Relaxed structures: KSnP

Superlattices of KSnP and CsSnP were built with (0001) interfaces. Each has n planes of K and then n of Cs, and n was varied. Each stands free: its atoms and lattice relaxed, so the two kinds of layer share one in-plane lattice. The two pure crystals are given unstrained, in the same structure.

KSnP (P63mc), relaxed in LAK (VASP):
{"group": "P6_3mc", "cell": {"a": 4.057, "c": 12.824}, "sites": [["K", "2b", "1/3", "2/3", 0.0004], ["P", "2b", "1/3", "2/3", 0.3264], ["Sn", "2a", 0, 0, 0.228]]}

CsKSn2P2 (P3m1), 1 + 1 superlattice, relaxed in PBEsol (Quantum ESPRESSO):
{"group": "P3m1", "cell": {"a": 4.02, "c": 13.137}, "sites": [["Cs", "1a", 0, 0, 0.0009], ["K", "1c", "2/3", "1/3", 0.5014], ["P", "1a", 0, 0, 0.3363], ["P", "1c", "2/3", "1/3", 0.8133], ["Sn", "1b", "1/3", "2/3", 0.2403], ["Sn", "1b", "1/3", "2/3", 0.7177]]}

CsKSn2P2 (P3m1), 1 + 1 superlattice, relaxed in LAK (VASP):
{"group": "P3m1", "cell": {"a": 4.108, "c": 13.499}, "sites": [["Cs", "1a", 0, 0, 0.0008], ["K", "1c", "2/3", "1/3", 0.5013], ["P", "1a", 0, 0, 0.338], ["P", "1c", "2/3", "1/3", 0.8082], ["Sn", "1b", "1/3", "2/3", 0.2454], ["Sn", "1b", "1/3", "2/3", 0.7161]]}

CsKSn2P2 (P3m1), 2 + 2 superlattice, relaxed in r2SCAN (VASP):
{"group": "P3m1", "cell": {"a": 4.05, "c": 26.762}, "sites": [["Cs", "1a", 0, 0, 0.9943], ["Cs", "1c", "2/3", "1/3", 0.2573], ["K", "1a", 0, 0, 0.5076], ["K", "1c", "2/3", "1/3", 0.7446], ["P", "1a", 0, 0, 0.1613], ["P", "1a", 0, 0, 0.6617], ["P", "1c", "2/3", "1/3", 0.4248], ["P", "1c", "2/3", "1/3", 0.8984], ["Sn", "1b", "1/3", "2/3", 0.1149], ["Sn", "1b", "1/3", "2/3", 0.3781], ["Sn", "1b", "1/3", "2/3", 0.6149], ["Sn", "1b", "1/3", "2/3", 0.8519]]}

CsKSn2P2 (P3m1), 2 + 2 superlattice, relaxed in PBEsol (Quantum ESPRESSO):
{"group": "P3m1", "cell": {"a": 4.02, "c": 26.27}, "sites": [["Cs", "1a", 0, 0, 0.9949], ["Cs", "1c", "2/3", "1/3", 0.256], ["K", "1a", 0, 0, 0.5063], ["K", "1c", "2/3", "1/3", 0.7452], ["P", "1a", 0, 0, 0.1622], ["P", "1a", 0, 0, 0.6626], ["P", "1c", "2/3", "1/3", 0.4237], ["P", "1c", "2/3", "1/3", 0.9011], ["Sn", "1b", "1/3", "2/3", 0.1144], ["Sn", "1b", "1/3", "2/3", 0.3757], ["Sn", "1b", "1/3", "2/3", 0.6145], ["Sn", "1b", "1/3", "2/3", 0.8533]]}

CsKSn2P2 (P3m1), 2 + 2 superlattice, relaxed in LAK (VASP):
{"group": "P3m1", "cell": {"a": 4.108, "c": 27.013}, "sites": [["Cs", "1a", 0, 0, 0.9938], ["Cs", "1c", "2/3", "1/3", 0.2574], ["K", "1a", 0, 0, 0.5072], ["K", "1c", "2/3", "1/3", 0.7436], ["P", "1a", 0, 0, 0.1613], ["P", "1a", 0, 0, 0.6617], ["P", "1c", "2/3", "1/3", 0.4253], ["P", "1c", "2/3", "1/3", 0.8978], ["Sn", "1b", "1/3", "2/3", 0.1155], ["Sn", "1b", "1/3", "2/3", 0.3791], ["Sn", "1b", "1/3", "2/3", 0.6154], ["Sn", "1b", "1/3", "2/3", 0.8518]]}

CsSnP (P63mc), relaxed in PBEsol (Quantum ESPRESSO):
{"group": "P6_3mc", "cell": {"a": 4.065, "c": 13.634}, "sites": [["Cs", "2b", "1/3", "2/3", 0.0013], ["P", "2b", "1/3", "2/3", 0.3224], ["Sn", "2a", 0, 0, 0.2313]]}

CsSnP (P63mc), relaxed in LAK (VASP):
{"group": "P6_3mc", "cell": {"a": 4.161, "c": 14.193}, "sites": [["Cs", "2b", "1/3", "2/3", 0.0011], ["P", "2b", "1/3", "2/3", 0.3201], ["Sn", "2a", 0, 0, 0.2338]]}
